Relaxed structures: Ba2TiTaO6

In Ba2TiTaO6 at 12 GPa, every Ba atom was replaced by Ca or Pb. Each began in the structure of Ba2TiTaO6, and the atoms and the lattice relaxed at 12 GPa within its symmetry.

Ba2TiTaO6 (P4/mmm), at 12 GPa, relaxed in PBE (CP2K):
{"group": "P4/mmm", "cell": {"a": 3.998, "c": 8.009}, "sites": [["Ba", "2h", 0.5, 0.5, 0.2616], ["O", "2e", 0, 0.5, 0.5], ["O", "2f", 0, 0.5, 0], ["O", "2g", 0, 0, 0.2465], ["Ta", "1a", 0, 0, 0], ["Ti", "1b", 0, 0, 0.5]]}

Ca2TiTaO6 (P4/mmm), at 12 GPa, relaxed in PBEsol (VASP):
{"group": "P4/mmm", "cell": {"a": 3.854, "c": 7.709}, "sites": [["Ca", "2h", 0.5, 0.5, 0.2788], ["O", "2e", 0, 0.5, 0.5], ["O", "2f", 0, 0.5, 0], ["O", "2g", 0, 0, 0.2526], ["Ta", "1a", 0, 0, 0], ["Ti", "1b", 0, 0, 0.5]]}

Ca2TiTaO6 (P4/mmm), at 12 GPa, relaxed in PBE (CP2K):
{"group": "P4/mmm", "cell": {"a": 3.876, "c": 7.766}, "sites": [["Ca", "2h", 0.5, 0.5, 0.2765], ["O", "2e", 0, 0.5, 0.5], ["O", "2f", 0, 0.5, 0], ["O", "2g", 0, 0, 0.2501], ["Ta", "1a", 0, 0, 0], ["Ti", "1b", 0, 0, 0.5]]}

Pb2TiTaO6 (P4/mmm), at 12 GPa, relaxed in PBEsol (VASP):
{"group": "P4/mmm", "cell": {"a": 3.918, "c": 7.83}, "sites": [["O", "2e", 0, 0.5, 0.5], ["O", "2f", 0, 0.5, 0], ["O", "2g", 0, 0, 0.2517], ["Pb", "2h", 0.5, 0.5, 0.2711], ["Ta", "1a", 0, 0, 0], ["Ti", "1b", 0, 0, 0.5]]}

Pb2TiTaO6 (P4/mmm), at 12 GPa, relaxed in PBE (CP2K):
{"group": "P4/mmm", "cell": {"a": 3.951, "c": 7.917}, "sites": [["O", "2e", 0, 0.5, 0.5], ["O", "2f", 0, 0.5, 0], ["O", "2g", 0, 0, 0.2487], ["Pb", "2h", 0.5, 0.5, 0.2695], ["Ta", "1a", 0, 0, 0], ["Ti", "1b", 0, 0, 0.5]]}
